Relaxed structures: Ba2SrWO6

In Ba2SrWO6, every W atom was replaced by S or Se. Each began in the structure of Ba2SrWO6, and the atoms and the lattice relaxed within its symmetry.

Ba2SrSeO6 (R-3), relaxed in PBEsol (VASP):
{"group": "R-3", "cell": {"a": 5.901, "c": 14.452}, "sites": [["Ba", "6c", 0, 0, 0.25], ["O", "18f", 0.0428, 0.518, 0.2393], ["Se", "3b", 0, 0, 0.5], ["Sr", "3a", 0, 0, 0]]}

Ba2SrSeO6 (R-3), held on the lattice of Ba2SrWO6, relaxed in PBEsol (VASP):
{"group": "R-3", "cell": {"a": 6.108, "c": 14.486}, "sites": [["Ba", "6c", 0, 0, 0.2535], ["O", "18f", 0.0499, 0.4984, 0.2403], ["Se", "3b", 0, 0, 0.5], ["Sr", "3a", 0, 0, 0]]}
